Relaxed structures: CuSiO3

In CuSiO3, a fraction x of the Si atoms was replaced by Ge. Every composition used one cell of 10 atoms with 2 of these sites, and the atoms and the lattice relaxed.

Cu2SiGeO6 (Pmm2), relaxed in rev-vdW-DF2 (VASP):
{"group": "Pmm2", "cell": {"a": 2.937, "b": 8.595, "c": 4.774}, "sites": [["Cu", "2g", 0, 0.2537, 0.0095], ["Ge", "1c", 0.5, 0, 0.5835], ["O", "1a", 0, 0, 0.3674], ["O", "1b", 0, 0.5, 0.5858], ["O", "2h", 0.5, 0.169, 0.7971], ["O", "2h", 0.5, 0.3416, 0.219], ["Si", "1d", 0.5, 0.5, 0.412]]}
